Cubic In6Al2PtO8 from first principles

In6Al2PtO8 was modelled from In6Ga2PtO8 (Fm-3m) by replacing Ga by Al.

The geometry is from HSE06 (our DFT code, 420 eV cutoff) under symmetry constraints. Values from r2SCAN (our DFT code), the hybrid HISS+SOC (our DFT code) and the machine-learned potential SevenNet-l3i5 follow a separate relaxation.

Computing times, on virtual CPUs of a shared AMD EPYC server
Method | k-points | One run
HSE06 (our DFT code) | 4×4×4 | 67 s on 2 CPUs
r2SCAN (our DFT code) | 4×4×4 | 32 s on 1 CPU
MVS (VASP) | 4×4×4 | not given
mBJ (VASP) | 4×4×4 | not given
HISS+SOC (our DFT code) | 2×2×2 | 2.5 min on 2 CPUs
SevenNet-l3i5 | n/a | under 1 s on 1 CPU
One run is the wall time to compute the 17-atom cell from scratch, at fixed geometry with those k-points, plus any analysis of its bands, orbitals and charges, which differs between methods. Semilocal runs correct the energies, forces and stresses of HISS+SOC (our DFT code) for a coarse k-mesh, and a single run's time leaves them out.

HISS is a doubly range-separated hybrid on PBE, with exact exchange only at middle range.

Property | HSE06 | r2SCAN | HISS+SOC | SevenNet-l3i5
Band gap (eV) | 2.00 | 1.40 | 2.41 | n/a
Formation energy (eV/atom) | −1.832 | −1.985 | n/a | −1.747
Volume per atom (Å³) | 14.44 | 14.49 | 14.18 | 15.14
Bulk modulus (GPa) | 148 | 148 | 161 | 127
Harmonic-mean electron mass (m_e) | n/a | 0.191 | 0.254 | n/a
Shear modulus (GPa) | 65 | 63 | 70 | 35
Debye temperature from elasticity (K) | 409 | 405 | 425 | 307

In HSE06 the gap is indirect.

At 0 K, PBEsol in our DFT code finds no imaginary vibration at the zone centre.

The crystal is cubic, Fm-3m (No. 225), with a = 9.938 Å. Its sites are O 32f (0.144, 0.144, 0.356); Al 8c (1/4, 1/4, 1/4); In 24e (0, 0, 0.254); Pt 4a (0, 0, 0). Al has 4 O at 1.82 Å.